Relaxed structures: Y2Ni2O7

In Y2Ni2O7, one O atom in 28 (next to 2 Ni) was replaced by N, P or S. All runs used one cell of 44 atoms, in which the atoms and the lattice relaxed.

N substituting for O (next to 2 Ni) in Y2Ni2O7 (Fd-3m), 1 in 28, spin-polarized, relaxed in r2SCAN:
44
Lattice="-4.9182 -4.9049 -0.0007 -4.9182 4.9049 0.0007 0 -0.0015 -9.8148" pbc="T T T"
O -4.922 -2.875 -9.791
O -1.992 0.002 -9.808
O -4.908 2.922 -9.811
O -7.353 2.456 -9.349
Y -6.254 -1.193 -8.651
Ni -3.668 -3.644 -8.566
Y -3.703 1.213 -8.581
Ni -6.133 3.689 -8.585
O -4.923 -4.873 -7.794
N -4.389 -2.454 -7.361
O -2.457 -0.472 -7.363
O -7.375 0.47 -7.359
O -5.365 2.451 -7.361
O -2.465 2.451 -7.361
O -4.923 -0.034 -6.929
Ni -3.668 -1.263 -6.157
Ni -6.133 1.213 -6.136
Y -1.336 1.191 -6.071
Y -3.703 3.689 -6.141
O -7.353 2.447 -5.372
O -4.922 -2.032 -4.931
O -6.91 -0.005 -4.914
O -2.914 -0.002 -4.869
O -0.006 0.001 -4.907
O -4.908 1.981 -4.911
O -2.478 2.469 -4.439
Y -3.688 -3.673 -3.692
Ni -6.143 -1.232 -3.688
Ni -3.682 1.225 -3.668
Y -6.135 3.681 -3.658
O -4.906 -0.012 -2.914
O -5.378 -2.453 -2.454
O -2.465 -2.453 -2.454
O -7.371 -0.461 -2.472
O -4.471 2.452 -2.453
O -2.453 0.46 -2.436
O -4.906 -4.894 -1.995
Ni -6.143 -3.673 -1.22
Ni -8.6 -1.225 -1.239
Y -3.688 -1.232 -1.217
Y -6.135 1.223 -1.249
O -2.478 2.435 -0.468
O -7.832 0.001 -0.039
O -4.924 -0.002 -0.001

N substituting for O (next to 2 Ni) in Y2Ni2O7 (Fd-3m), 1 in 28, spin-polarized, relaxed in r2SCAN+rVV10:
44
Lattice="-4.9044 -4.8921 -0.0006 -4.9044 4.8921 0.0006 0 -0.0012 -9.7885" pbc="T T T"
O -4.909 -2.868 -9.766
O -1.986 0.002 -9.782
O -4.893 2.913 -9.785
O -7.332 2.448 -9.325
Y -6.234 -1.191 -8.626
Y -3.692 1.21 -8.558
Ni -6.117 3.679 -8.562
Ni -3.66 -3.635 -8.544
O -4.911 -4.86 -7.773
N -4.377 -2.447 -7.342
O -2.452 -0.47 -7.343
O -7.357 0.469 -7.34
O -5.35 2.445 -7.341
O -2.458 2.445 -7.341
O -4.911 -0.033 -6.91
Ni -3.66 -1.259 -6.139
Ni -6.117 1.211 -6.12
Y -1.329 1.189 -6.056
Y -3.692 3.68 -6.124
O -7.332 2.442 -5.357
O -4.909 -2.025 -4.917
O -6.891 -0.003 -4.901
O -2.908 -0.001 -4.855
O -0.006 0.002 -4.894
O -4.893 1.978 -4.897
O -2.471 2.464 -4.427
Y -3.677 -3.663 -3.681
Ni -6.126 -1.228 -3.678
Ni -3.672 1.222 -3.658
Y -6.118 3.671 -3.649
O -4.892 -0.013 -2.905
O -7.35 -0.459 -2.465
O -5.362 -2.446 -2.447
O -2.457 -2.446 -2.447
O -2.445 0.459 -2.429
O -4.457 2.446 -2.447
O -4.892 -4.88 -1.989
Ni -6.126 -3.664 -1.217
Ni -8.576 -1.223 -1.236
Y -3.677 -1.229 -1.213
Y -6.118 1.22 -1.245
O -2.471 2.427 -0.467
O -7.812 0.001 -0.039
O -4.91 -0.003 0

P substituting for O (next to 2 Ni) in Y2Ni2O7 (Fd-3m), 1 in 28, spin-polarized, relaxed in r2SCAN:
44
Lattice="-4.9887 -5.0034 0.0646 -4.9887 5.0034 -0.0646 0 0.1288 -10.0169" pbc="T T T"
O -7.343 2.61 -9.639
O -4.985 -2.366 -9.154
Y -6.624 -0.694 -9.104
Y -3.6 1.525 -8.998
Ni -6.147 3.879 -8.879
Ni -3.484 -3.373 -8.542
O -4.978 -4.04 -7.576
O -6.929 -2.405 -7.48
P -5.26 -2.405 -7.48
O -2.357 -0.434 -7.515
O -7.345 0.628 -7.51
O -5.057 2.598 -7.545
O -4.978 -0.77 -7.384
Ni -3.484 -1.437 -6.418
Ni -6.147 1.318 -6.211
Y -3.6 3.671 -6.092
Y -1.635 0.887 -5.922
O -4.985 -2.444 -5.807
O -7.343 2.587 -5.451
O -6.998 -0.001 -4.979
O -4.915 2.01 -5.014
O -4.995 4.892 -5.038
O -3.149 -0.155 -4.816
O -2.495 2.443 -4.514
Y -8.729 1.23 -3.782
Ni -3.813 1.194 -3.703
Y -6.213 3.696 -3.704
Ni -6.317 -1.21 -3.646
O -5.058 0.01 -2.915
O -5.45 -2.47 -2.472
O -2.583 -2.47 -2.472
O -7.609 -0.342 -2.514
O -2.62 0.406 -2.494
O -4.584 2.534 -2.537
O -0.069 0.055 -2.094
Ni -1.328 1.275 -1.363
Y -6.213 1.372 -1.369
Ni -8.802 -1.129 -1.305
Y -3.74 -1.165 -1.226
O -7.484 -2.379 -0.494
O -8.138 0.22 -0.192
O -4.915 3.057 -0.059
O -2.009 0.065 -0.029
O -4.995 0.176 -0.035

P substituting for O (next to 2 Ni) in Y2Ni2O7 (Fd-3m), 1 in 28, spin-polarized, relaxed in PBEsol:
44
Lattice="-4.962 -4.979 0.0641 -4.962 4.979 -0.0641 0 0.1279 -9.9589" pbc="T T T"
O -4.868 3.162 -9.988
O -7.295 2.595 -9.581
O -4.95 -2.353 -9.117
Y -6.6 -0.702 -9.054
Y -3.583 1.5 -8.936
Ni -6.115 3.851 -8.821
Ni -8.421 1.609 -8.556
O -4.957 -4.04 -7.534
O -2.352 -0.416 -7.481
O -7.314 0.608 -7.457
O -5.076 2.585 -7.501
O -6.906 -2.394 -7.437
P -5.219 -2.394 -7.437
O -4.957 -0.748 -7.341
Ni -3.459 -1.417 -6.382
Ni -6.115 1.32 -6.181
Y -3.583 3.67 -6.066
Y -1.638 0.893 -5.884
O -4.95 -2.434 -5.757
O -7.295 2.576 -5.422
O -6.965 0.027 -4.959
O -4.868 2.009 -5.014
O -4.974 4.875 -5.014
O -3.106 -0.18 -4.763
O -2.479 2.457 -4.493
Y -8.693 1.25 -3.781
Ni -3.792 1.195 -3.68
Y -6.174 3.689 -3.673
Ni -6.286 -1.191 -3.623
O -5.025 -0.009 -2.883
O -5.43 -2.458 -2.458
O -2.571 -2.458 -2.458
O -7.567 -0.325 -2.52
O -2.605 0.389 -2.46
O -4.572 2.522 -2.522
O -0.063 0.073 -2.097
Ni -1.324 1.255 -1.357
Y -6.174 1.354 -1.371
Ni -8.754 -1.131 -1.299
Y -3.731 -1.186 -1.198
O -7.441 -2.393 -0.487
O -8.068 0.244 -0.216
O -2.003 0.037 -0.02
O -4.974 0.168 -0.029

P substituting for O (next to 2 Ni) in Y2Ni2O7 (Fd-3m), 1 in 28, spin-polarized, relaxed in r2SCAN+rVV10:
44
Lattice="-4.9745 -4.9799 0.0597 -4.9745 4.9799 -0.0597 0 0.1187 -9.9782" pbc="T T T"
O -7.317 2.586 -9.593
O -4.973 -2.363 -9.13
Y -6.617 -0.701 -9.075
Y -3.587 1.49 -8.947
Ni -6.121 3.858 -8.833
Ni -3.48 -3.37 -8.51
O -4.976 -4.041 -7.551
O -6.915 -2.401 -7.454
P -5.245 -2.401 -7.454
O -2.367 -0.424 -7.497
O -7.341 0.602 -7.471
O -5.063 2.579 -7.513
O -4.976 -0.761 -7.356
Ni -3.48 -1.432 -6.398
Ni -6.121 1.3 -6.194
Y -8.561 -1.312 -6.021
Y -1.643 0.879 -5.892
O -4.973 -2.439 -5.777
O -7.317 2.572 -5.434
O -6.967 0.002 -4.966
O -4.891 1.995 -5.003
O -4.981 4.87 -5.019
O -3.148 -0.171 -4.788
O -2.488 2.436 -4.494
Y -8.704 1.239 -3.784
Ni -3.799 1.186 -3.686
Y -6.191 3.679 -3.684
Ni -6.29 -1.207 -3.639
O -5.039 0.006 -2.902
O -5.428 -2.46 -2.465
O -2.574 -2.46 -2.465
O -7.583 -0.34 -2.512
O -2.608 0.4 -2.477
O -4.565 2.52 -2.524
O -0.064 0.053 -2.087
Ni -1.315 1.266 -1.35
Y -6.191 1.361 -1.364
Ni -8.774 -1.126 -1.303
Y -3.729 -1.18 -1.205
O -7.462 -2.376 -0.495
O -8.123 0.231 -0.201
O -1.993 0.057 -0.023
O -4.981 0.17 -0.03
O -4.891 3.045 -0.046

S substituting for O (next to 2 Ni) in Y2Ni2O7 (Fd-3m), 1 in 28, spin-polarized, relaxed in r2SCAN:
44
Lattice="-4.9986 -4.9363 -0.036 -4.9986 4.9363 0.036 0 -0.0726 -10.1407" pbc="T T T"
O -2.033 -0.039 -10.057
O -4.915 2.895 -10.086
O -7.389 2.423 -9.934
Y -6.611 -1.329 -9.227
Ni -8.533 1.207 -9.205
Y -3.744 1.122 -8.924
Ni -6.284 3.578 -8.877
O -4.919 -1.268 -7.777
O -7.383 0.374 -7.776
S -4.065 -2.523 -7.623
O -5.432 2.414 -7.588
O -2.571 2.414 -7.588
O -4.919 -3.777 -7.47
O -2.385 -0.483 -7.435
Y -8.742 -1.231 -6.287
Ni -6.284 1.249 -6.298
Ni -3.534 -1.316 -6.006
Y -1.613 1.22 -5.984
O -7.032 -0.07 -5.154
O -7.389 2.405 -5.241
O -0.063 -0.036 -5.053
O -4.915 1.933 -5.089
O -5.02 -2.081 -5.045
O -2.987 -0.022 -4.805
O -2.611 2.546 -4.486
Y -3.786 -3.74 -3.799
Ni -6.27 -1.248 -3.806
Ni -3.79 1.226 -3.7
Y -6.214 3.662 -3.678
O -5.023 -0.027 -3.002
O -5.511 -2.486 -2.553
O -2.564 -2.486 -2.553
O -7.52 -0.47 -2.623
O -4.609 2.45 -2.517
O -2.522 0.434 -2.448
O -0.024 -0.009 -2.068
Y -6.214 1.238 -1.357
Y -3.786 -1.232 -1.308
Ni -1.271 1.212 -1.265
Ni -3.79 3.674 -1.334
O -2.611 2.354 -0.549
O -7.985 -0.015 -0.266
O -5.02 -2.892 -0.062
O -5.062 0 -0.018

S substituting for O (next to 2 Ni) in Y2Ni2O7 (Fd-3m), 1 in 28, spin-polarized, relaxed in PBEsol:
44
Lattice="-4.9704 -4.9213 -0.0413 -4.9704 4.9213 0.0413 0 -0.0838 -10.0827" pbc="T T T"
O -2.028 -0.07 -9.988
O -4.909 2.849 -10.003
O -7.35 2.406 -9.861
Y -6.576 -1.35 -9.182
Ni -8.484 1.191 -9.151
Y -3.722 1.084 -8.86
Ni -6.245 3.542 -8.819
O -4.881 -1.265 -7.746
O -7.322 0.371 -7.732
S -4.018 -2.524 -7.583
O -5.407 2.398 -7.541
O -2.565 2.398 -7.541
O -4.881 -3.782 -7.419
O -2.352 -0.497 -7.392
Y -8.692 -1.21 -6.264
Ni -6.245 1.254 -6.264
Ni -3.514 -1.317 -5.973
Y -1.606 1.225 -5.943
O -7.35 2.389 -5.221
O -6.998 -0.056 -5.136
O -4.909 1.947 -5.08
O -4.983 -2.081 -5.027
O -0.065 -0.032 -5.023
O -2.966 -0.028 -4.777
O -7.586 -2.365 -4.521
Y -3.774 -3.738 -3.768
Ni -6.228 -1.239 -3.787
Ni -3.775 1.223 -3.681
Y -6.175 3.656 -3.648
O -4.993 -0.031 -2.969
O -7.474 -0.462 -2.605
O -5.462 -2.482 -2.541
O -2.548 -2.482 -2.541
O -4.597 2.44 -2.5
O -2.503 0.421 -2.436
O -0.022 -0.011 -2.072
Y -6.175 1.224 -1.352
Y -3.774 -1.225 -1.315
Ni -1.258 1.197 -1.254
Ni -3.775 3.656 -1.319
O -2.615 2.323 -0.52
O -7.936 -0.014 -0.264
O -4.983 -2.882 -0.056
O -5.035 -0.01 -0.018

S substituting for O (next to 2 Ni) in Y2Ni2O7 (Fd-3m), 1 in 28, spin-polarized, relaxed in r2SCAN+rVV10:
44
Lattice="-4.9808 -4.9174 -0.0388 -4.9808 4.9174 0.0388 0 -0.0783 -10.1185" pbc="T T T"
O -4.902 2.87 -10.061
O -2.024 -0.048 -10.038
O -7.368 2.411 -9.908
Y -6.586 -1.342 -9.213
Ni -8.507 1.193 -9.185
Y -3.73 1.091 -8.883
Ni -6.255 3.563 -8.854
O -4.901 -1.26 -7.754
O -7.348 0.364 -7.752
S -4.042 -2.517 -7.608
O -5.41 2.4 -7.57
O -2.561 2.4 -7.57
O -4.901 -3.775 -7.462
O -2.367 -0.481 -7.426
Y -8.71 -1.208 -6.294
Ni -6.255 1.237 -6.285
Ni -3.526 -1.311 -5.993
Y -1.605 1.225 -5.965
O -7.368 2.389 -5.231
O -7.005 -0.069 -5.14
O -4.902 1.93 -5.078
O -5.012 -2.073 -5.033
O -0.06 -0.034 -5.045
O -2.975 -0.022 -4.793
O -7.592 -2.373 -4.51
Y -3.773 -3.73 -3.788
Ni -6.248 -1.244 -3.795
Ni -3.778 1.222 -3.693
Y -6.187 3.638 -3.677
O -5.006 -0.027 -2.996
O -7.492 -0.47 -2.612
O -5.492 -2.478 -2.549
O -2.554 -2.478 -2.549
O -4.592 2.439 -2.51
O -2.511 0.431 -2.447
O -0.025 -0.013 -2.064
Y -3.773 -1.227 -1.31
Y -6.187 1.24 -1.343
Ni -1.268 1.205 -1.264
Ni -3.778 3.657 -1.327
O -2.611 2.334 -0.549
O -7.956 -0.017 -0.266
O -5.012 -2.883 -0.065
O -5.041 -0.005 -0.014
